Trigonal BaPbZn2O2S2 from first principles

BaPbZn2O2S2 was modelled from SrPbZn2O2S2 (P3m1) by replacing Sr by Ba.

rev-vdW-DF2: plane-wave DFT (VASP), gave the structure
HSE06: hybrid DFT (VASP), at the rev-vdW-DF2 geometry
LDA+U: plane-wave DFT (Quantum ESPRESSO; U = 6 eV on Zn 3d with atomic projectors), relaxed for itself

Computing times, on virtual CPUs of a shared Intel Xeon server
Method | k-points | One run
rev-vdW-DF2 (VASP) | 8×8×2 | not given
LDA+U (Quantum ESPRESSO) | 8×8×2 | 2.4 min on 4 CPUs
r2SCAN+rVV10 (VASP) | 8×8×2 | not given
B3LYP (VASP) | 4×4×1 | not given
HSE06 (VASP) | 4×4×1 | not given
HSE06+BSE (VASP) | 8×8×2 | not given
One run is the wall time to compute the 8-atom cell from scratch, at fixed geometry with those k-points, plus any analysis of its bands, orbitals and charges, which differs between methods. The time of a method with +BSE in its name includes its semilocal bands and screening, but not the run whose gap it borrows.

Spin-orbit coupling is left out of the properties listed below, though the crystal holds Pb. The formation energy's elemental references include the S8 molecule.

The crystal is trigonal (P3m1). Its primitive cell in fractional coordinates:
a, b, c = 3.942, 3.942, 12.138 Å; α, β, γ = 90°, 90°, 120°
O 0.6667 0.3333 0.0777
O 0.6667 0.3333 0.5674
S 0 0 0.3032
S 0.3333 0.6667 0.7941
Zn 0.6667 0.3333 0.236
Zn 0.6667 0.3333 0.7268
Ba 0 0 0.9991
Pb 0.3333 0.6667 0.4947

Ba has 3 O at 2.47 Å; Zn has 1 O at 1.92 to 1.94 and 3 S at 2.42 Å; Pb has 3 O at 2.44 Å.

Property | Method and value
Band gap (eV) | rev-vdW-DF2 gives 2.06, HSE06 gives 3.16
Formation energy (eV/atom) | rev-vdW-DF2 gives −1.493
Volume per atom (Å³) | rev-vdW-DF2 gives 20.41, LDA+U gives 19.32
Bulk modulus (GPa) | rev-vdW-DF2 gives 65
Harmonic-mean electron mass (m_e) | rev-vdW-DF2 gives 0.274
Harmonic-mean hole mass (m_e) | rev-vdW-DF2 gives 1.21

In rev-vdW-DF2 the gap is indirect; the conduction edge is mainly Zn s, S s and Pb p. Excitons were added by the Bethe-Salpeter equation (HSE06+BSE, in VASP), on r2SCAN bands moved rigidly to the gap of HSE06. The equation's k-mesh and limited bands can put its refractive index 5% off, or 10% near the absorption edge. HSE06's gap is often 1 to 3 eV too narrow in a wide-gap crystal, and about 1 eV in a thin film, which puts the excitons too low by as much, and an index up to 15% too high. In HSE06+BSE, the mean refractive index at 589 nm is 2.67.

At 0 K, rev-vdW-DF2 finds no imaginary vibration at the zone centre.